Relaxed structures: Pd4AgSn

Films of Pd4AgSn with (100) faces were cut to different thicknesses. Each has the bulk's composition, and bare surfaces. Indices refer to the conventional cell of the ordered crystal (C2/m). The in-plane lattice was held at the bulk's, and all atoms relaxed.

Pd4AgSn (C2/m), relaxed in PBEsol:
{"group": "C2/m", "cell": {"a": 8.86, "b": 3.891, "c": 5.729, "beta": 108.11}, "sites": [["Ag", "2a", 0, 0, 0], ["Pd", "4i", 0.1643, 0.5, 0.3334], ["Pd", "4i", 0.1671, 0.5, 0.8324], ["Sn", "2c", 0, 0, 0.5]]}

Pd4AgSn (C2/m), relaxed in r2SCAN+D3(BJ):
{"group": "C2/m", "cell": {"a": 8.904, "b": 3.869, "c": 5.769, "beta": 108.21}, "sites": [["Ag", "2a", 0, 0, 0], ["Pd", "4i", 0.1636, 0.5, 0.3343], ["Pd", "4i", 0.1667, 0.5, 0.8312], ["Sn", "2c", 0, 0, 0.5]]}

The (100) surface of Pd4AgSn (C2/m), 4.2 Å film, relaxed in r2SCAN:
6
Lattice="5.8171 0 0 0 3.886 0 0 0 15.8142" pbc="T T F"
Pd 2.883 0 6.573
Pd 5.719 0 6.573
Ag 1.393 1.943 7.907
Sn 4.301 1.943 7.907
Pd 2.883 0 9.241
Pd 5.719 0 9.241

The (100) surface of Pd4AgSn (C2/m), 4.2 Å film, relaxed in PBEsol:
6
Lattice="5.7291 0 0 0 3.8907 0 0 0 15.8142" pbc="T T F"
Pd 2.829 0 6.584
Pd 5.643 0 6.584
Ag 1.372 1.945 7.907
Sn 4.236 1.945 7.907
Pd 2.829 0 9.23
Pd 5.643 0 9.23

The (100) surface of Pd4AgSn (C2/m), 4.2 Å film, relaxed in r2SCAN+D3(BJ):
6
Lattice="5.7695 0 0 0 3.8687 0 0 0 15.8142" pbc="T T F"
Pd 2.856 0 6.565
Pd 5.676 0 6.565
Ag 1.381 1.934 7.907
Sn 4.266 1.934 7.907
Pd 2.856 0 9.249
Pd 5.676 0 9.249

The (100) surface of Pd4AgSn (C2/m), 8.4 Å film, relaxed in r2SCAN:
12
Lattice="5.8171 0 0 0 3.886 0 0 0 20.0242" pbc="T T F"
Pd 2.884 0 6.571
Pd 5.687 0 6.572
Ag 1.371 1.943 7.848
Sn 4.287 1.943 7.887
Pd 2.817 0 9.295
Pd 5.736 0 9.311
Pd 1.361 1.943 10.729
Pd 4.259 1.943 10.713
Sn 5.708 0 12.138
Ag 2.807 0 12.176
Pd 1.294 1.943 13.453
Pd 4.308 1.943 13.452

The (100) surface of Pd4AgSn (C2/m), 8.4 Å film, relaxed in PBEsol:
12
Lattice="5.7291 0 0 0 3.8907 0 0 0 20.0242" pbc="T T F"
Pd 2.82 0 6.608
Pd 5.614 0 6.612
Ag 1.346 1.945 7.88
Sn 4.218 1.945 7.898
Pd 2.767 0 9.309
Pd 5.653 0 9.331
Pd 1.347 1.945 10.715
Pd 4.191 1.945 10.693
Ag 2.768 0 12.144
Sn 5.625 0 12.127
Pd 1.295 1.945 13.416
Pd 4.23 1.945 13.412

The (100) surface of Pd4AgSn (C2/m), 8.4 Å film, relaxed in r2SCAN+D3(BJ):
12
Lattice="5.7695 0 0 0 3.8687 0 0 0 20.0242" pbc="T T F"
Pd 2.852 0 6.564
Pd 5.646 0 6.567
Ag 1.359 1.934 7.859
Sn 4.249 1.934 7.886
Pd 2.796 0 9.296
Pd 5.687 0 9.31
Pd 1.348 1.934 10.729
Pd 4.226 1.934 10.714
Sn 5.664 0 12.138
Ag 2.785 0 12.165
Pd 1.291 1.934 13.46
Pd 4.267 1.934 13.457

The (100) surface of Pd4AgSn (C2/m), 12.6 Å film, relaxed in r2SCAN:
18
Lattice="5.8171 0 0 0 3.886 0 0 0 24.2342" pbc="T T F"
Pd 2.853 0 6.554
Pd 5.663 0 6.552
Ag 1.349 1.943 7.827
Sn 4.258 1.943 7.856
Pd 2.802 0 9.289
Pd 5.711 0 9.285
Pd 1.325 1.943 10.711
Pd 4.26 1.943 10.716
Ag 2.785 0 12.117
Sn 5.694 0 12.117
Pd 1.31 1.943 13.518
Pd 4.245 1.943 13.524
Pd 2.768 0 14.945
Pd 5.677 0 14.949
Sn 1.313 1.943 16.378
Ag 4.222 1.943 16.407
Pd 2.718 0 17.68
Pd 5.725 0 17.682

The (100) surface of Pd4AgSn (C2/m), 12.6 Å film, relaxed in PBEsol:
18
Lattice="5.7291 0 0 0 3.8907 0 0 0 24.2342" pbc="T T F"
Pd 2.798 0 6.617
Pd 5.598 0 6.615
Ag 1.331 1.945 7.883
Sn 4.197 1.945 7.89
Pd 2.755 0 9.326
Pd 5.633 0 9.325
Pd 1.313 1.945 10.726
Pd 4.187 1.945 10.72
Ag 2.743 0 12.117
Sn 5.608 0 12.117
Pd 1.299 1.945 13.514
Pd 4.173 1.945 13.509
Pd 2.731 0 14.909
Pd 5.583 0 14.909
Sn 1.289 1.945 16.344
Ag 4.155 1.945 16.351
Pd 2.689 0 17.617
Pd 5.617 0 17.62

The (100) surface of Pd4AgSn (C2/m), 12.6 Å film, relaxed in r2SCAN+D3(BJ):
18
Lattice="5.7695 0 0 0 3.8687 0 0 0 24.2342" pbc="T T F"
Pd 2.823 0 6.56
Pd 5.622 0 6.558
Ag 1.337 1.934 7.848
Sn 4.221 1.934 7.866
Pd 2.779 0 9.3
Pd 5.662 0 9.296
Pd 1.315 1.934 10.716
Pd 4.223 1.934 10.722
Ag 2.762 0 12.117
Sn 5.647 0 12.117
Pd 1.301 1.934 13.512
Pd 4.21 1.934 13.518
Pd 2.746 0 14.934
Pd 5.633 0 14.939
Sn 1.303 1.934 16.368
Ag 4.188 1.934 16.386
Pd 2.702 0 17.674
Pd 5.673 0 17.676

The (100) surface of Pd4AgSn (C2/m), 16.8 Å film, relaxed in r2SCAN:
24
Lattice="5.8171 0 0 0 3.886 0 0 0 28.4442" pbc="T T F"
Pd 2.854 0 6.526
Pd 5.661 0 6.521
Ag 1.345 1.943 7.806
Sn 4.255 1.943 7.833
Pd 2.8 0 9.265
Pd 5.7 0 9.259
Pd 1.318 1.943 10.688
Pd 4.253 1.943 10.701
Ag 2.776 0 12.094
Sn 5.679 0 12.091
Pd 1.291 1.943 13.491
Pd 4.234 1.943 13.521
Pd 2.729 0 14.923
Pd 5.672 0 14.953
Sn 1.284 1.943 16.353
Ag 4.187 1.943 16.351
Pd 2.71 0 17.744
Pd 5.645 0 17.756
Pd 1.263 1.943 19.186
Pd 4.163 1.943 19.179
Sn 2.708 0 20.611
Ag 5.618 0 20.638
Pd 1.302 1.943 21.923
Pd 4.109 1.943 21.919

The (100) surface of Pd4AgSn (C2/m), 16.8 Å film, relaxed in PBEsol:
24
Lattice="5.7291 0 0 0 3.8907 0 0 0 28.4442" pbc="T T F"
Pd 2.8 0 6.611
Pd 5.599 0 6.607
Ag 1.33 1.945 7.884
Sn 4.197 1.945 7.89
Pd 2.757 0 9.324
Pd 5.625 0 9.323
Pd 1.312 1.945 10.725
Pd 4.184 1.945 10.729
Ag 2.738 0 12.118
Sn 5.597 0 12.114
Pd 1.281 1.945 13.507
Pd 4.161 1.945 13.531
Pd 2.697 0 14.914
Pd 5.577 0 14.937
Sn 1.26 1.945 16.331
Ag 4.12 1.945 16.326
Pd 2.674 0 17.715
Pd 5.546 0 17.72
Pd 1.232 1.945 19.122
Pd 4.101 1.945 19.12
Sn 2.661 0 20.554
Ag 5.527 0 20.56
Pd 1.259 1.945 21.837
Pd 4.058 1.945 21.833

The (100) surface of Pd4AgSn (C2/m), 16.8 Å film, relaxed in r2SCAN+D3(BJ):
24
Lattice="5.7695 0 0 0 3.8687 0 0 0 28.4442" pbc="T T F"
Pd 2.824 0 6.545
Pd 5.621 0 6.541
Ag 1.334 1.934 7.84
Sn 4.219 1.934 7.858
Pd 2.776 0 9.289
Pd 5.653 0 9.283
Pd 1.31 1.934 10.706
Pd 4.217 1.934 10.719
Ag 2.753 0 12.106
Sn 5.633 0 12.101
Pd 1.282 1.934 13.496
Pd 4.197 1.934 13.526
Pd 2.709 0 14.918
Pd 5.624 0 14.948
Sn 1.273 1.934 16.343
Ag 4.153 1.934 16.338
Pd 2.689 0 17.725
Pd 5.597 0 17.738
Pd 1.254 1.934 19.161
Pd 4.13 1.934 19.155
Sn 2.687 0 20.586
Ag 5.572 0 20.604
Pd 1.286 1.934 21.903
Pd 4.082 1.934 21.899
